Monoclinic LiGdMo2O8 from first principles

The starting structure is Materials Project mp-1210959.

Method
VASP relaxed the atoms and the lattice in PBE+U, with PBE PAW potentials (Li_sv, O, Mo_pv, Gd), a 520 eV cutoff, Gaussian smearing of 0.05 eV, U = 4.38 eV on Mo d, U = 6 eV on Gd f and 5×4×2 k-points along the computed cell's own vectors. The spins are collinear and spin–orbit coupling is left out, so no moment has an orbital part. An atom's moment is the part within a sphere round it, so the atoms' moments needn't add up to the cell's. In a test, a search of spin orders like the one below ended with antiparallel spins for three in four known antiferromagnets, and with parallel ones for seven in eight ferromagnets.

Computing times, on virtual CPUs of a shared Intel Xeon server
Method | k-points | Work | Runs | Total CPU time
PBE+U (VASP) | 5×4×2 | 1 cell of 24 atoms, relaxed | 3 | 3.8 h
A total includes any relaxation, mostly from another method's geometry, and further runs for band edges, spin states, other properties or references, whose cells and meshes can differ.

The PBE+U formation energy is against the pure elements, each relaxed by the same method but with no U on Mo. It includes the fitted corrections of Wang et al. (2021) that the Materials Project uses: −0.687 eV for each O and −3.202 eV for each Mo. In a test on known compounds, such values lay typically 0.05 eV per atom from measured enthalpies, and over 0.18 in one case of ten. It doesn't show whether the crystal is stable against other compounds.

Results
Net spin moment of the 24-atom cell: PBE+U gives 14.00 μB
Formation energy: PBE+U gives −2.556 eV/atom
Volume: PBE+U gives 12.79 Å³ per atom

In PBE+U the state given has parallel spins, and a gap at the computed k-points. Its spins started with sizes of 1 μB on Mo and 7 μB on Gd. The crystal was first relaxed from a start with parallel spins, and one other pattern of signs was then tried at that geometry. The first state is the one given. The other had antiparallel spins that cancel, and lay within 1 meV per atom of Gd of it, above or below. So small a difference leaves the true order open. The relaxation kept the symmetry of the atoms and their starting spins. Any distortions of under 0.02 Å were then averaged out.

Structure
The crystal is monoclinic, P2/c (No. 13), with a = 5.035 Å, b = 6.036 Å, c = 11.003 Å, β = 113.3°. These and the sites are of the conventional cell, and the computed one has 24 atoms.

Element | Site | Position | Spin moment in PBE+U (μB)
Li | 2e | 0, 0.2279, 3/4 | 0.00
O | 4g | 0.1455, 0.1065, 0.0956 | −0.01
O | 4g | 0.2907, 0.3579, 0.3996 | −0.01
O | 4g | 0.3592, 0.0875, 0.8851 | 0.00
O | 4g | 0.2221, 0.6367, 0.1378 | 0.00
Mo | 4g | 0.2673, 0.1774, 0.5229 | 0.00
Gd | 2f | 1/2, 0.3060, 1/4 | 6.84